Relaxed structures: CsLaCl4

Hydrostatic pressure was applied to CsLaCl4. The atoms and the lattice relaxed at each pressure.

CsLaCl4 (R-3m), at 1.5 GPa, relaxed in PBEsol (VASP):
{"group": "R-3m", "cell": {"a": 4.955, "c": 26.078}, "sites": [["Cl", "6c", 0, 0, 0.1041], ["Cl", "6c", 0, 0, 0.3605], ["Cs", "3b", 0, 0, 0.5], ["La", "3a", 0, 0, 0]]}

CsLaCl4 (R-3m), at 3 GPa, relaxed in PBEsol (VASP):
{"group": "R-3m", "cell": {"a": 4.899, "c": 25.555}, "sites": [["Cl", "6c", 0, 0, 0.1056], ["Cl", "6c", 0, 0, 0.3619], ["Cs", "3b", 0, 0, 0.5], ["La", "3a", 0, 0, 0]]}

CsLaCl4 (R-3m), at 4.5 GPa, relaxed in PBEsol (VASP):
{"group": "R-3m", "cell": {"a": 4.853, "c": 25.136}, "sites": [["Cl", "6c", 0, 0, 0.1068], ["Cl", "6c", 0, 0, 0.363], ["Cs", "3b", 0, 0, 0.5], ["La", "3a", 0, 0, 0]]}

CsLaCl4 (R-3m), at 6 GPa, relaxed in PBEsol (VASP):
{"group": "R-3m", "cell": {"a": 4.812, "c": 24.791}, "sites": [["Cl", "6c", 0, 0, 0.1078], ["Cl", "6c", 0, 0, 0.3638], ["Cs", "3b", 0, 0, 0.5], ["La", "3a", 0, 0, 0]]}
